Relaxed structures: Mo3S2Se4

One point defect at a time was put into a sheet of Mo3S2Se4: S vacancy (site 1 of 2); Mo vacancy (next to 1 S and 5 Se); Se vacancy (site 1 of 4). The perfect cell has 27 atoms. Its lattice was held, and the atoms relaxed.

A sheet of Mo3S2Se4, relaxed in HSE06:
27
Lattice="7.3348 6.3573 0 -9.1712 3.1787 0 0 0 16.4328" pbc="T T F"
Se -7.334 3.533 6.527
Se 1.225 3.533 6.527
Se 0.613 6.711 6.527
S -1.249 1.408 6.708
S -4.257 2.477 6.702
S -1.861 4.586 6.708
S -4.869 5.655 6.702
S 3.69 5.655 6.702
S -2.474 7.765 6.708
Mo 0.59 1.762 8.194
Mo -2.448 2.825 8.223
Mo -5.48 3.89 8.201
Mo 3.079 3.889 8.201
Mo -0.022 4.941 8.194
Mo -3.061 6.004 8.223
Mo 5.499 6.004 8.223
Mo 2.467 7.068 8.201
Mo -0.634 8.119 8.194
Se -7.337 3.532 9.847
Se 1.222 3.532 9.847
Se 0.61 6.711 9.847
Se -1.221 1.413 9.897
Se -4.283 2.472 9.891
Se -1.833 4.592 9.897
Se -4.896 5.65 9.891
Se 3.664 5.65 9.891
Se -2.445 7.771 9.897

A sheet of Mo3S2Se4, relaxed in PBEsol:
27
Lattice="7.3057 6.3322 0 -9.1348 3.1663 0 0 0 16.4328" pbc="T T F"
Se -7.304 3.519 6.514
Se 1.221 3.519 6.514
Se 0.611 6.685 6.514
S -1.243 1.402 6.697
S -4.242 2.467 6.691
S -1.853 4.569 6.697
S -4.851 5.633 6.691
S 3.674 5.633 6.691
S -2.463 7.735 6.697
Mo 0.588 1.755 8.194
Mo -2.438 2.814 8.221
Mo -5.459 3.874 8.2
Mo 3.066 3.874 8.2
Mo -0.022 4.921 8.194
Mo -3.048 5.98 8.221
Mo 5.477 5.98 8.221
Mo 2.456 7.04 8.2
Mo -0.631 8.087 8.194
Se -1.216 1.408 9.91
Se -4.267 2.462 9.904
Se -7.308 3.518 9.861
Se 1.217 3.518 9.861
Se -1.825 4.574 9.91
Se -4.876 5.628 9.904
Se 3.649 5.628 9.904
Se 0.608 6.684 9.861
Se -2.435 7.74 9.91

A sheet of Mo3S2Se4, relaxed in r2SCAN+D3(BJ)-ATM:
27
Lattice="7.388 6.4031 0 -9.2376 3.2015 0 0 0 16.4328" pbc="T T F"
Se -7.387 3.558 6.52
Se 1.234 3.558 6.52
Se 0.618 6.76 6.52
S -1.259 1.418 6.703
S -4.287 2.495 6.696
S -1.875 4.619 6.703
S -4.904 5.696 6.696
S 3.717 5.696 6.696
S -2.492 7.821 6.703
Mo 0.593 1.774 8.193
Mo -2.466 2.845 8.224
Mo -5.519 3.918 8.201
Mo 3.102 3.918 8.201
Mo -0.023 4.976 8.193
Mo -3.083 6.047 8.224
Mo 5.538 6.047 8.224
Mo 2.486 7.119 8.201
Mo -0.64 8.178 8.193
Se -1.229 1.423 9.904
Se -4.315 2.489 9.898
Se -7.39 3.557 9.851
Se 1.231 3.557 9.851
Se -1.846 4.625 9.904
Se -4.931 5.691 9.898
Se 3.69 5.691 9.898
Se 0.615 6.759 9.851
Se -2.462 7.826 9.904

A neutral S vacancy (site 1 of 2) in a sheet of Mo3S2Se4, 27-atom cell, relaxed in HSE06:
26
Lattice="7.3348 6.3573 0 -9.1712 3.1787 0 0 0 16.4328" pbc="T T F"
Se 1.157 3.546 6.528
Se 0.555 6.673 6.528
Se -7.33 3.533 6.551
S -1.253 1.461 6.713
S -4.207 2.522 6.706
S -4.806 5.632 6.706
S 3.69 5.655 6.672
S -2.458 7.714 6.713
Mo 0.573 1.782 8.2
Mo -5.446 3.896 8.206
Mo 3.08 3.891 8.178
Mo -0.075 4.93 8.224
Mo 5.495 6.003 8.204
Mo 2.468 7.067 8.178
Mo -0.642 8.094 8.2
Mo -2.429 2.858 8.253
Mo -3.03 5.98 8.253
Se -7.332 3.533 9.833
Se 1.219 3.558 9.844
Se 0.616 6.686 9.844
Se -1.243 1.416 9.9
Se -4.261 2.459 9.891
Se -1.837 4.591 9.921
Se 3.659 5.649 9.855
Se -4.879 5.67 9.891
Se -2.465 7.76 9.9

A neutral S vacancy (site 1 of 2) in a sheet of Mo3S2Se4, 27-atom cell, relaxed in PBEsol:
26
Lattice="7.3057 6.3322 0 -9.1348 3.1663 0 0 0 16.4328" pbc="T T F"
Se -7.301 3.519 6.536
Se 1.156 3.534 6.515
Se 0.556 6.647 6.515
S -1.25 1.455 6.702
S -4.192 2.51 6.695
S -4.789 5.612 6.695
S 3.674 5.633 6.665
S -2.45 7.684 6.702
Mo 0.57 1.777 8.197
Mo -5.424 3.881 8.202
Mo 3.065 3.871 8.176
Mo -0.07 4.912 8.223
Mo 5.478 5.98 8.201
Mo 2.455 7.043 8.176
Mo -0.64 8.06 8.197
Mo -2.42 2.844 8.251
Mo -3.02 5.959 8.251
Se -7.303 3.519 9.842
Se -1.236 1.409 9.912
Se -4.247 2.45 9.903
Se 1.215 3.542 9.858
Se -1.829 4.573 9.934
Se -4.862 5.647 9.903
Se 3.644 5.627 9.868
Se 0.615 6.661 9.858
Se -2.454 7.731 9.912

A neutral S vacancy (site 1 of 2) in a sheet of Mo3S2Se4, 27-atom cell, relaxed in r2SCAN:
26
Lattice="7.4168 6.428 0 -9.2736 3.2139 0 0 0 16.4328" pbc="T T F"
Se -7.412 3.572 6.545
Se 1.171 3.586 6.523
Se 0.562 6.747 6.523
S -1.269 1.477 6.711
S -4.254 2.55 6.703
S -4.859 5.695 6.703
S 3.732 5.718 6.671
S -2.486 7.8 6.711
Mo 0.578 1.803 8.198
Mo -5.505 3.94 8.204
Mo 3.115 3.934 8.177
Mo -0.073 4.986 8.222
Mo 5.557 6.07 8.204
Mo 2.496 7.146 8.177
Mo -0.651 8.183 8.198
Mo -2.457 2.886 8.253
Mo -3.066 6.05 8.253
Se -7.414 3.572 9.833
Se 1.233 3.595 9.847
Se 0.623 6.762 9.847
Se -1.255 1.43 9.906
Se -4.311 2.487 9.897
Se -1.858 4.642 9.92
Se -4.936 5.732 9.897
Se 3.7 5.712 9.861
Se -2.491 7.848 9.906

A neutral Mo vacancy (next to 1 S and 5 Se) in a sheet of Mo3S2Se4, 27-atom cell, relaxed in HSE06:
26
Lattice="7.3348 6.3573 0 -9.1712 3.1787 0 0 0 16.4328" pbc="T T F"
Se 1.342 3.232 6.541
Se -7.337 3.855 6.541
Se 0.576 6.704 6.541
S -4.315 2.482 6.698
S -1.806 4.505 6.724
S 3.638 5.629 6.698
S -4.697 5.689 6.674
S -2.452 7.861 6.724
S -1.359 1.387 6.813
Mo 3.196 3.815 8.192
Mo -5.399 4.002 8.192
Mo 0.035 4.79 8.168
Mo -2.938 6.027 8.225
Mo 2.415 7.058 8.198
Mo -0.637 8.281 8.168
Mo -2.525 2.77 8.261
Mo 5.407 6.027 8.261
Se 1.26 3.226 9.721
Se -7.415 3.83 9.721
Se 0.553 6.7 9.777
Se -4.394 2.48 9.917
Se -1.752 4.531 9.889
Se 3.563 5.602 9.917
Se -4.748 5.679 9.914
Se -2.392 7.857 9.889
Se -1.451 1.369 10.02

A neutral Mo vacancy (next to 1 S and 5 Se) in a sheet of Mo3S2Se4, 27-atom cell, relaxed in PBEsol:
26
Lattice="7.3057 6.3322 0 -9.1348 3.1663 0 0 0 16.4328" pbc="T T F"
Se 1.315 3.273 6.546
Se -7.308 3.782 6.546
Se 0.59 6.681 6.522
S -4.284 2.468 6.684
S -1.81 4.501 6.709
S 3.635 5.616 6.684
S -4.712 5.66 6.658
S -2.448 7.813 6.709
S -1.307 1.39 6.819
Mo 3.174 3.815 8.189
Mo -5.381 3.969 8.189
Mo 0.025 4.802 8.165
Mo -2.952 5.999 8.222
Mo 2.422 7.034 8.198
Mo -0.632 8.216 8.165
Mo -2.505 2.771 8.256
Mo 5.4 5.995 8.256
Se 1.234 3.241 9.719
Se -7.395 3.781 9.719
Se 0.564 6.676 9.801
Se -4.359 2.467 9.936
Se -1.758 4.527 9.901
Se 3.565 5.589 9.936
Se -4.759 5.651 9.929
Se -2.39 7.808 9.901
Se -1.424 1.368 10.023

A neutral Mo vacancy (next to 1 S and 5 Se) in a sheet of Mo3S2Se4, 27-atom cell, relaxed in r2SCAN:
26
Lattice="7.4168 6.428 0 -9.2736 3.2139 0 0 0 16.4328" pbc="T T F"
Se 0.612 6.784 6.512
Se 1.332 3.368 6.557
Se -7.405 3.795 6.557
S -4.354 2.506 6.698
S -1.826 4.566 6.726
S -4.781 5.746 6.664
S 3.686 5.698 6.698
S -2.476 7.938 6.726
S -1.383 1.4 6.798
Mo 3.221 3.869 8.191
Mo -5.465 4.032 8.191
Mo 0.049 4.906 8.167
Mo -3 6.089 8.224
Mo 2.452 7.139 8.202
Mo -0.608 8.319 8.167
Mo -2.553 2.798 8.255
Mo 5.467 6.096 8.255
Se 1.256 3.34 9.706
Se -7.486 3.794 9.706
Se 0.586 6.779 9.811
Se -4.428 2.505 9.925
Se -1.781 4.588 9.886
Se -4.829 5.736 9.924
Se 3.617 5.671 9.925
Se -2.425 7.935 9.886
Se -1.483 1.381 10.027

A neutral Se vacancy (site 1 of 4) in a sheet of Mo3S2Se4, 27-atom cell, relaxed in HSE06:
26
Lattice="7.3348 6.3573 0 -9.1712 3.1787 0 0 0 16.4328" pbc="T T F"
Se -7.332 3.533 6.537
Se 1.224 3.561 6.533
Se 0.623 6.685 6.533
S -1.866 4.585 6.633
S -1.282 1.413 6.712
S -4.226 2.46 6.704
S -4.847 5.683 6.704
S 3.689 5.655 6.747
S -2.502 7.748 6.712
Mo 0.569 1.782 8.185
Mo -2.422 2.897 8.186
Mo -5.447 3.896 8.192
Mo 3.082 3.894 8.234
Mo -0.1 4.926 8.155
Mo -3.01 5.946 8.186
Mo 2.471 7.065 8.234
Mo -0.646 8.093 8.185
Mo 5.493 6.003 8.255
Se -7.335 3.532 9.819
Se 1.145 3.551 9.844
Se 0.546 6.664 9.844
Se -1.229 1.49 9.896
Se -4.227 2.529 9.89
Se -4.822 5.618 9.89
Se 3.663 5.65 9.933
Se -2.424 7.697 9.896

A neutral Se vacancy (site 1 of 4) in a sheet of Mo3S2Se4, 27-atom cell, relaxed in PBEsol:
26
Lattice="7.3057 6.3322 0 -9.1348 3.1663 0 0 0 16.4328" pbc="T T F"
Se -7.301 3.519 6.528
Se 1.222 3.545 6.519
Se 0.622 6.661 6.519
S -1.858 4.568 6.622
S -1.276 1.406 6.701
S -4.212 2.449 6.694
S 3.673 5.633 6.737
S -4.83 5.66 6.694
S -2.491 7.719 6.701
Mo 0.566 1.777 8.186
Mo -2.413 2.882 8.186
Mo -5.423 3.881 8.192
Mo 3.067 3.873 8.232
Mo -0.095 4.907 8.155
Mo -2.999 5.927 8.186
Mo 2.456 7.042 8.232
Mo -0.644 8.059 8.186
Mo 5.477 5.98 8.253
Se -7.306 3.519 9.832
Se -1.225 1.481 9.909
Se -4.211 2.516 9.903
Se 1.142 3.539 9.858
Se -4.805 5.599 9.903
Se 3.648 5.628 9.941
Se 0.546 6.637 9.858
Se -2.417 7.669 9.909

A neutral Se vacancy (site 1 of 4) in a sheet of Mo3S2Se4, 27-atom cell, relaxed in r2SCAN:
26
Lattice="7.4168 6.428 0 -9.2736 3.2139 0 0 0 16.4328" pbc="T T F"
Se -7.413 3.572 6.534
Se 1.239 3.598 6.527
Se 0.63 6.761 6.527
S -1.888 4.636 6.631
S -1.294 1.428 6.708
S -4.276 2.488 6.7
S -4.903 5.744 6.7
S 3.731 5.718 6.744
S -2.528 7.836 6.708
Mo 0.574 1.803 8.186
Mo -2.451 2.927 8.186
Mo -5.505 3.94 8.193
Mo 3.117 3.936 8.233
Mo -0.1 4.98 8.154
Mo -3.046 6.014 8.186
Mo 2.499 7.145 8.233
Mo -0.655 8.181 8.186
Mo 5.556 6.07 8.256
Se -7.417 3.571 9.821
Se 1.158 3.592 9.846
Se 0.553 6.737 9.846
Se -1.244 1.507 9.901
Se -4.273 2.556 9.896
Se -4.875 5.681 9.896
Se 3.704 5.713 9.937
Se -2.452 7.781 9.901

A neutral Se vacancy (site 1 of 4) in a sheet of Mo3S2Se4, 27-atom cell, relaxed in r2SCAN+D3(BJ)-ATM:
26
Lattice="7.388 6.4031 0 -9.2376 3.2015 0 0 0 16.4328" pbc="T T F"
Se -7.384 3.558 6.532
Se 1.234 3.584 6.526
Se 0.627 6.735 6.526
S -1.88 4.618 6.625
S -1.289 1.422 6.706
S -4.259 2.478 6.698
S -4.884 5.722 6.698
S 3.717 5.696 6.742
S -2.518 7.806 6.706
Mo 0.572 1.795 8.186
Mo -2.44 2.918 8.186
Mo -5.485 3.924 8.193
Mo 3.104 3.921 8.234
Mo -0.102 4.961 8.154
Mo -3.032 5.989 8.186
Mo 2.489 7.117 8.234
Mo -0.651 8.15 8.186
Mo 5.535 6.046 8.256
Se -7.388 3.558 9.824
Se 1.152 3.579 9.848
Se 0.55 6.71 9.848
Se -1.239 1.502 9.903
Se -4.256 2.547 9.898
Se -4.855 5.659 9.898
Se 3.689 5.691 9.939
Se -2.442 7.75 9.903
